Relaxed structures: PbSi3CGe3

Hydrostatic pressure was applied to PbSi3CGe3. The atoms and the lattice relaxed at each pressure.

PbSi3CGe3 (R3m), relaxed in PBE (Quantum ESPRESSO):
{"group": "R3m", "cell": {"a": 7.672, "c": 9.714}, "sites": [["C", "3a", 0, 0, 0.2717], ["Ge", "9b", 0.0282, 0.5141, 0.2416], ["Pb", "3a", 0, 0, 0.0234], ["Si", "9b", 0.0427, 0.5214, 0.9934]]}

PbSi3CGe3 (R3m), relaxed in PBEsol (GPAW):
{"group": "R3m", "cell": {"a": 7.602, "c": 9.605}, "sites": [["C", "3a", 0, 0, 0.2699], ["Ge", "9b", 0.0284, 0.5142, 0.2424], ["Pb", "3a", 0, 0, 0.0228], ["Si", "9b", 0.0431, 0.5216, 0.9934]]}

PbSi3CGe3 (R3m), at 1.5 GPa, relaxed in r2SCAN (VASP):
{"group": "R3m", "cell": {"a": 7.577, "c": 9.515}, "sites": [["C", "3a", 0, 0, 0.2711], ["Ge", "9b", 0.0255, 0.5127, 0.2425], ["Pb", "3a", 0, 0, 0.0216], ["Si", "9b", 0.0391, 0.5195, 0.9933]]}

PbSi3CGe3 (R3m), at 1.5 GPa, relaxed in PBE (Quantum ESPRESSO):
{"group": "R3m", "cell": {"a": 7.624, "c": 9.647}, "sites": [["C", "3a", 0, 0, 0.2715], ["Ge", "9b", 0.0286, 0.5143, 0.2417], ["Pb", "3a", 0, 0, 0.0233], ["Si", "9b", 0.0425, 0.5213, 0.9934]]}

PbSi3CGe3 (R3m), at 1.5 GPa, relaxed in PBEsol (GPAW):
{"group": "R3m", "cell": {"a": 7.557, "c": 9.549}, "sites": [["C", "3a", 0, 0, 0.2697], ["Ge", "9b", 0.0287, 0.5144, 0.2424], ["Pb", "3a", 0, 0, 0.0228], ["Si", "9b", 0.0431, 0.5215, 0.9934]]}

PbSi3CGe3 (R3m), at 3 GPa, relaxed in r2SCAN (VASP):
{"group": "R3m", "cell": {"a": 7.537, "c": 9.468}, "sites": [["C", "3a", 0, 0, 0.2712], ["Ge", "9b", 0.0258, 0.5129, 0.2424], ["Pb", "3a", 0, 0, 0.0218], ["Si", "9b", 0.0391, 0.5196, 0.9933]]}

PbSi3CGe3 (R3m), at 3 GPa, relaxed in PBE (Quantum ESPRESSO):
{"group": "R3m", "cell": {"a": 7.576, "c": 9.592}, "sites": [["C", "3a", 0, 0, 0.2714], ["Ge", "9b", 0.0289, 0.5145, 0.2417], ["Pb", "3a", 0, 0, 0.0235], ["Si", "9b", 0.0424, 0.5212, 0.9934]]}

PbSi3CGe3 (R3m), at 3 GPa, relaxed in PBEsol (GPAW):
{"group": "R3m", "cell": {"a": 7.517, "c": 9.498}, "sites": [["C", "3a", 0, 0, 0.2695], ["Ge", "9b", 0.0291, 0.5146, 0.2425], ["Pb", "3a", 0, 0, 0.0227], ["Si", "9b", 0.0431, 0.5216, 0.9935]]}

PbSi3CGe3 (R3m), at 6 GPa, relaxed in r2SCAN (VASP):
{"group": "R3m", "cell": {"a": 7.465, "c": 9.38}, "sites": [["C", "3a", 0, 0, 0.271], ["Ge", "9b", 0.0266, 0.5133, 0.2424], ["Pb", "3a", 0, 0, 0.0219], ["Si", "9b", 0.0394, 0.5197, 0.9933]]}

PbSi3CGe3 (R3m), at 6 GPa, relaxed in PBE (Quantum ESPRESSO):
{"group": "R3m", "cell": {"a": 7.493, "c": 9.496}, "sites": [["C", "3a", 0, 0, 0.2713], ["Ge", "9b", 0.0294, 0.5147, 0.2416], ["Pb", "3a", 0, 0, 0.0239], ["Si", "9b", 0.0423, 0.5211, 0.9934]]}

PbSi3CGe3 (R3m), at 6 GPa, relaxed in PBEsol (GPAW):
{"group": "R3m", "cell": {"a": 7.445, "c": 9.403}, "sites": [["C", "3a", 0, 0, 0.2688], ["Ge", "9b", 0.0302, 0.5151, 0.2427], ["Pb", "3a", 0, 0, 0.0222], ["Si", "9b", 0.0434, 0.5217, 0.9936]]}
